Relaxed structures: LaAgO

In LaAgO, a fraction x of the La atoms was replaced by Y. Every composition used one cell of 12 atoms with 4 of these sites, and the atoms and the lattice relaxed.

La3YAg4O4 (I4mm), relaxed in PBEsol (VASP):
{"group": "I4mm", "cell": {"a": 5.576, "c": 15.295}, "sites": [["Ag", "2a", 0, 0, 0.4627], ["Ag", "2a", 0, 0, 0.9829], ["Ag", "4b", 0, 0.5, 0.0328], ["La", "2a", 0, 0, 0.6655], ["La", "4b", 0, 0.5, 0.3289], ["O", "8c", 0.2477, 0.2477, 0.2466], ["Y", "2a", 0, 0, 0.179]]}

LaYAg2O2 (Imma), relaxed in PBEsol (VASP):
{"group": "Imma", "cell": {"a": 5.497, "b": 5.546, "c": 15.095}, "sites": [["Ag", "4e", 0, 0.25, 0.4802], ["Ag", "4e", 0, 0.25, 0.9609], ["La", "4e", 0, 0.25, 0.1661], ["O", "8g", 0.25, 0.0045, 0.75], ["Y", "4e", 0, 0.25, 0.6798]]}

LaY3Ag4O4 (I4mm), relaxed in PBEsol (VASP):
{"group": "I4mm", "cell": {"a": 5.453, "c": 14.901}, "sites": [["Ag", "2a", 0, 0, 0.0234], ["Ag", "2a", 0, 0, 0.542], ["Ag", "4b", 0, 0.5, 0.4725], ["La", "2a", 0, 0, 0.3344], ["O", "8c", 0.2481, 0.2481, 0.7465], ["Y", "2a", 0, 0, 0.8197], ["Y", "4b", 0, 0.5, 0.1748]]}

YAgO (P4/nmm), relaxed in PBEsol (VASP):
{"group": "P4/nmm", "origin": 2, "cell": {"a": 3.805, "c": 7.396}, "sites": [["Ag", "2c", 0.25, 0.25, 0.5609], ["O", "2a", 0.25, 0.75, 0], ["Y", "2c", 0.25, 0.25, 0.1497]]}
